Relaxed structures: TbMn4Au

In TbMn4Au, every Mn atom was replaced by Cu, Ru or Pd. Each began in the structure of TbMn4Au, and the atoms and the lattice relaxed within its symmetry.

TbCu4Au (F-43m), spin-polarized, relaxed in PBEsol (VASP):
{"group": "F-43m", "cell": {"a": 7.017}, "sites": [["Au", "4c", 0.25, 0.25, 0.25], ["Cu", "16e", 0.1242, 0.1242, 0.6242], ["Tb", "4a", 0, 0, 0]]}

TbRu4Au (F-43m), held on the lattice of TbMn4Au, spin-polarized, relaxed in PBEsol (VASP):
{"group": "F-43m", "cell": {"a": 6.965}, "sites": [["Au", "4c", 0.25, 0.25, 0.25], ["Ru", "16e", 0.1244, 0.1244, 0.6244], ["Tb", "4a", 0, 0, 0]]}
